Magnetic moments of Ba2Co2In (C2)

The starting structure is that of Sr2Pd2In (C2/c), with Pd replaced by Co, and Sr replaced by Ba.

VASP relaxed the atoms and the lattice in PBE, with PBE PAW potentials (Co, In_d, Ba_sv_GW), a 520 eV cutoff, Gaussian smearing of 0.1 eV and 5×5×2 k-points along the computed cell's own vectors. The spins are collinear and spin–orbit coupling is left out, so no moment has an orbital part. An atom's moment is the part within a sphere round it, so the atoms' moments needn't add up to the cell's. In a test, such moments on V to Ni lay typically 0.2 to 0.4 μB from measured ordered moments. In a test, a search of spin orders like the one below ended with antiparallel spins for three in four known antiferromagnets, and with parallel ones for seven in eight ferromagnets.

Computing times, on virtual CPUs of a shared Intel Xeon server
Method | k-points | Work | Runs | Total CPU time
PBE (VASP) | 5×5×2 | 1 cell of 20 atoms, relaxed | 10 | 12 h
A total includes any relaxation, mostly from another method's geometry, and further runs for band edges, spin states, other properties or references, whose cells and meshes can differ.

The relaxed crystal lies within 0.1 Å of the higher symmetry C2/c. In a test of crystals so near a higher symmetry, about one in twenty had stopped over 1 meV per atom short of its minimum. The PBE formation energy is against the pure elements, each relaxed by the same method, and has no fitted corrections. In a test on known compounds, such values lay typically 0.05 eV per atom from measured enthalpies, and over 0.18 in one case of ten.

Property | Method and value
Net spin moment of the 20-atom cell | PBE gives 0.00 μB
Formation energy | PBE gives 0.159 eV/atom
Volume | PBE gives 26.75 Å³ per atom

In PBE the state given has antiparallel spins that cancel, and no gap or one of under 0.1 eV. Its spins started with sizes of 2.5 μB on Co. The cell was doubled to hold this order. The crystal was first relaxed from a start with parallel spins, and two other patterns of signs were then tried at that geometry. The lower lay 7 meV per atom of Co below the first state, so it was relaxed in its turn and is the one given. The first had parallel spins, with a net moment of 6.90 μB for this cell. So small a difference leaves the true order open. The relaxation kept the symmetry of the atoms and their starting spins. Any distortions of under 0.02 Å were then averaged out. The crystal started in the space group C2/c and ended in C2. That change may belong to this one state at 0 K, and need not be seen in a sample.

As the formation energy is positive, the crystal is unstable against its elements in this method.

The crystal is monoclinic (C2). Its 20-atom cell in POSCAR format:
Ba2Co2In
1.0
5.1939 -3.2224 0.0703
5.1939 3.2224 0.0703
-3.6968 0 15.9356
Co In Ba
8 4 8
Direct
0.6831 0.0038 0.4975
0.9962 0.3169 0.2525
0.318 0.9932 0.0027
0.0068 0.682 0.2473
0.6831 0.0038 0.9975
0.9962 0.3169 0.7525
0.318 0.9932 0.5027
0.0068 0.682 0.7473
0.901 0.099 0.375
0.0957 0.9043 0.125
0.901 0.099 0.875
0.0957 0.9043 0.625
0.5165 0.7772 0.3217
0.2228 0.4835 0.4283
0.4834 0.2235 0.178
0.7765 0.5166 0.072
0.5165 0.7772 0.8217
0.2228 0.4835 0.9283
0.4834 0.2235 0.678
0.7765 0.5166 0.572

Spin moments in μB, in the same order of atoms:
PBE: 1.19 1.19 −1.15 1.15 −1.19 −1.19 1.15 −1.15 −0.08 0.00 0.08 0.00 −0.03 −0.03 −0.01 0.01 0.03 0.03 0.01 −0.01